Relaxed structures: CsKCd2P2

In CsKCd2P2, a fraction x of the P atoms was replaced by As. Every composition used one cell of 12 atoms with 4 of these sites, and the atoms and the lattice relaxed.

CsKCd2P2 (C2/m), relaxed in r2SCAN:
{"group": "C2/m", "cell": {"a": 7.644, "b": 4.416, "c": 10.746, "beta": 90.01}, "sites": [["Cd", "4i", 0.1668, 0.5, 0.729], ["Cs", "2a", 0, 0, 0], ["K", "2c", 0, 0, 0.5], ["P", "4i", 0.1667, 0.5, 0.2684]]}

CsKCd2P2 (C2/m), relaxed in r2SCAN+D3(BJ)-ATM:
{"group": "C2/m", "cell": {"a": 7.617, "b": 4.401, "c": 10.606, "beta": 90.01}, "sites": [["Cd", "4i", 0.1668, 0.5, 0.728], ["Cs", "2a", 0, 0, 0], ["K", "2c", 0, 0, 0.5], ["P", "4i", "1/6", 0.5, 0.2694]]}

CsKCd2P2 (C2/m), relaxed in HISS:
{"group": "C2/m", "cell": {"a": 7.614, "b": 4.395, "c": 10.816, "beta": 90.0}, "sites": [["Cd", "4i", 0.1667, 0.5, 0.2689], ["Cs", "2a", 0, 0, 0], ["K", "2c", 0, 0, 0.5], ["P", "4i", 0.1667, 0.5, 0.7336]]}

Cs2K2Cd4AsP3 (Cm), relaxed in PBEsol:
{"group": "Cm", "cell": {"a": 22.609, "b": 4.412, "c": 7.635, "beta": 109.72}, "sites": [["As", "2a", 0.1322, 0, 0.4666], ["Cd", "2a", 0.1347, 0.5, 0.2934], ["Cd", "2a", 0.1349, 0, 0.8096], ["Cd", "2a", 0.365, 0, 0.6984], ["Cd", "2a", 0.3657, 0.5, 0.1989], ["Cs", "2a", 0.4987, 0.5, 0.9975], ["Cs", "2a", 0.4996, 0, 0.5011], ["K", "2a", 0.2501, 0.5, 0.7504], ["K", "2a", 0.2515, 0, 0.2514], ["P", "2a", 0.1335, 0.5, 0.9652], ["P", "2a", 0.3667, 0.5, 0.5335], ["P", "2a", 0.3672, 0, 0.034]]}

Cs2K2Cd4AsP3 (Cm), relaxed in r2SCAN+D3(BJ)-ATM:
{"group": "Cm", "cell": {"a": 22.593, "b": 4.436, "c": 7.68, "beta": 109.86}, "sites": [["As", "2a", 0.1339, 0, 0.4683], ["Cd", "2a", 0.1361, 0.5, 0.2952], ["Cd", "2a", 0.1363, 0, 0.8107], ["Cd", "2a", 0.3635, 0, 0.6969], ["Cd", "2a", 0.3642, 0.5, 0.1975], ["Cs", "2a", 0.4988, 0.5, 0.9972], ["Cs", "2a", 0.4996, 0, 0.5014], ["K", "2a", 0.2501, 0.5, 0.7507], ["K", "2a", 0.2514, 0, 0.251], ["P", "2a", 0.1353, 0.5, 0.9672], ["P", "2a", 0.3651, 0.5, 0.5318], ["P", "2a", 0.3656, 0, 0.0323]]}

Cs2K2Cd4AsP3 (Cm), relaxed in HISS:
{"group": "Cm", "cell": {"a": 23.016, "b": 4.43, "c": 7.677, "beta": 109.48}, "sites": [["As", "2a", 0.3675, 0.5, 0.2018], ["Cd", "2a", 0.1342, 0, 0.4675], ["Cd", "2a", 0.1348, 0.5, 0.9682], ["Cd", "2a", 0.3653, 0.5, 0.5395], ["Cd", "2a", 0.3655, 0, 0.0243], ["Cs", "2a", 0.0003, 0.5, 0.5016], ["Cs", "2a", 0.0013, 0, 0.0003], ["K", "2a", 0.2485, 0.5, 0.7482], ["K", "2a", 0.2499, 0, 0.2504], ["P", "2a", 0.133, 0.5, 0.2998], ["P", "2a", 0.1334, 0, 0.8001], ["P", "2a", 0.3664, 0, 0.6983]]}

CsKCd2AsP (C2/m), relaxed in PBEsol:
{"group": "C2/m", "cell": {"a": 22.677, "b": 4.447, "c": 7.697, "beta": 109.82}, "sites": [["As", "4i", 0.118, 0, 0.7837], ["Cd", "4i", 0.1147, 0, 0.4401], ["Cd", "4i", 0.1156, 0.5, 0.9569], ["Cs", "4i", 0.2491, 0.5, 0.7461], ["K", "2a", 0, 0, 0], ["K", "2d", 0, 0.5, 0.5], ["P", "4i", 0.1163, 0.5, 0.2845]]}

CsKCd2AsP (C2/m), relaxed in r2SCAN+D3(BJ)-ATM:
{"group": "C2/m", "cell": {"a": 22.646, "b": 4.47, "c": 7.74, "beta": 109.96}, "sites": [["As", "4i", 0.1163, 0, 0.7821], ["Cd", "4i", 0.1132, 0, 0.4391], ["Cd", "4i", 0.1141, 0.5, 0.9551], ["Cs", "4i", 0.2492, 0.5, 0.7458], ["K", "2a", 0, 0, 0], ["K", "2d", 0, 0.5, 0.5], ["P", "4i", 0.1145, 0.5, 0.2825]]}

CsKCd2AsP (C2/m), relaxed in HISS:
{"group": "C2/m", "cell": {"a": 23.104, "b": 4.464, "c": 7.738, "beta": 109.56}, "sites": [["As", "4i", 0.1176, 0.5, 0.9517], ["Cd", "4i", 0.115, 0.5, 0.2891], ["Cd", "4i", 0.1158, 0, 0.7746], ["Cs", "4i", 0.249, 0, 0.2516], ["K", "2a", 0, 0, 0], ["K", "2d", 0, 0.5, 0.5], ["P", "4i", 0.1163, 0, 0.4483]]}

Cs2K2Cd4As3P (Cm), relaxed in PBEsol:
{"group": "Cm", "cell": {"a": 22.73, "b": 4.488, "c": 7.76, "beta": 109.93}, "sites": [["As", "2a", 0.1323, 0.5, 0.9654], ["As", "2a", 0.1327, 0, 0.4659], ["As", "2a", 0.3676, 0.5, 0.5334], ["Cd", "2a", 0.1349, 0, 0.8019], ["Cd", "2a", 0.1357, 0.5, 0.3024], ["Cd", "2a", 0.3649, 0.5, 0.1902], ["Cd", "2a", 0.3651, 0, 0.7063], ["Cs", "2a", 0.4987, 0, 0.4971], ["Cs", "2a", 0.4997, 0.5, 0.0011], ["K", "2a", 0.2501, 0.5, 0.7502], ["K", "2a", 0.2516, 0, 0.2513], ["P", "2a", 0.3667, 0, 0.0347]]}

Cs2K2Cd4As3P (Cm), relaxed in r2SCAN+D3(BJ)-ATM:
{"group": "Cm", "cell": {"a": 22.687, "b": 4.508, "c": 7.802, "beta": 110.1}, "sites": [["As", "2a", 0.1341, 0.5, 0.9674], ["As", "2a", 0.1347, 0, 0.468], ["As", "2a", 0.3659, 0.5, 0.5318], ["Cd", "2a", 0.1363, 0, 0.8031], ["Cd", "2a", 0.137, 0.5, 0.3038], ["Cd", "2a", 0.3635, 0.5, 0.1892], ["Cd", "2a", 0.3636, 0, 0.7045], ["Cs", "2a", 0.4989, 0, 0.4971], ["Cs", "2a", 0.4997, 0.5, 0.0013], ["K", "2a", 0.2501, 0.5, 0.7505], ["K", "2a", 0.2514, 0, 0.2509], ["P", "2a", 0.3648, 0, 0.0326]]}

Cs2K2Cd4As3P (Cm), relaxed in HISS:
{"group": "Cm", "cell": {"a": 23.174, "b": 4.501, "c": 7.8, "beta": 109.67}, "sites": [["As", "2a", 0.1327, 0, 0.7986], ["As", "2a", 0.367, 0.5, 0.2002], ["As", "2a", 0.3673, 0, 0.7005], ["Cd", "2a", 0.1346, 0.5, 0.9757], ["Cd", "2a", 0.1347, 0, 0.4605], ["Cd", "2a", 0.3648, 0, 0.0314], ["Cd", "2a", 0.3655, 0.5, 0.5322], ["Cs", "2a", 0.0003, 0, 0.0015], ["Cs", "2a", 0.0013, 0.5, 0.4999], ["K", "2a", 0.2485, 0.5, 0.7481], ["K", "2a", 0.25, 0, 0.2502], ["P", "2a", 0.1334, 0.5, 0.3012]]}

CsKCd2As2 (C2/m), relaxed in r2SCAN:
{"group": "C2/m", "cell": {"a": 7.888, "b": 4.561, "c": 10.828, "beta": 90.02}, "sites": [["As", "4i", 0.1667, 0.5, 0.2678], ["Cd", "4i", 0.1669, 0.5, 0.7279], ["Cs", "2a", 0, 0, 0], ["K", "2c", 0, 0, 0.5]]}

CsKCd2As2 (C2/m), relaxed in r2SCAN+D3(BJ)-ATM:
{"group": "C2/m", "cell": {"a": 7.862, "b": 4.545, "c": 10.665, "beta": 90.02}, "sites": [["As", "4i", 0.1667, 0.5, 0.2689], ["Cd", "4i", 0.1668, 0.5, 0.7265], ["Cs", "2a", 0, 0, 0], ["K", "2c", 0, 0, 0.5]]}

CsKCd2As2 (started in C2/m), relaxed in HISS:
{"group": "P-3m1", "cell": {"a": 4.538, "c": 10.941}, "sites": [["As", "2d", "1/3", "2/3", 0.2658], ["Cd", "2d", "1/3", "2/3", 0.7303], ["Cs", "1a", 0, 0, 0], ["K", "1b", 0, 0, 0.5]]}
